Crystal record: Ti3Ge3S2O2 (C2)

The starting structure is that of Ti3O2 (R-3c), with half of the Ti replaced by Ge and half of the O replaced by S in one ordered arrangement.

How was it computed?
PBE: plane-wave DFT (VASP), gave the structure

Computing times, on virtual CPUs of a shared server
Method | k-points | One run
PBE (VASP) | 6×6×7 | 2.8 min on 4 CPUs
LAK (VASP) | 6×6×7 | 3.8 min on 6 CPUs
One run is the wall time to compute the 10-atom cell from scratch, at fixed geometry with those k-points, plus any analysis of its bands, orbitals and charges, which differs between methods.

The density of states is a broadened average over interpolated bands, and can be 20% or more from the value at the Fermi level itself. The formation energy's elemental references include the S8 molecule.

Where are the atoms?
Monoclinic, C2 (No. 5), with a = 9.752 Å, b = 6.462 Å, c = 5.607 Å, β = 116.9°
O 4c (0.398, 0.027, 0.268)
S 4c (0.169, 0.746, 0.250)
Ti 2a (0, 0.028, 0), 4c (0.106, 0.416, 0.399)
Ge 4c (0.277, 0.270, 0.137), 2b (0, 0.052, 1/2)

What does the calculation predict?
Property | PBE
Formation energy (eV/atom) | −0.965
Volume per atom (Å³) | 15.75
Density of states at E_F (states/eV per atom) | 0.61

It has no band gap in PBE, and the states at the Fermi level are mainly Ti d. The machine-learned potential SevenNet-0 has no result, as it relaxes the parent to another structure.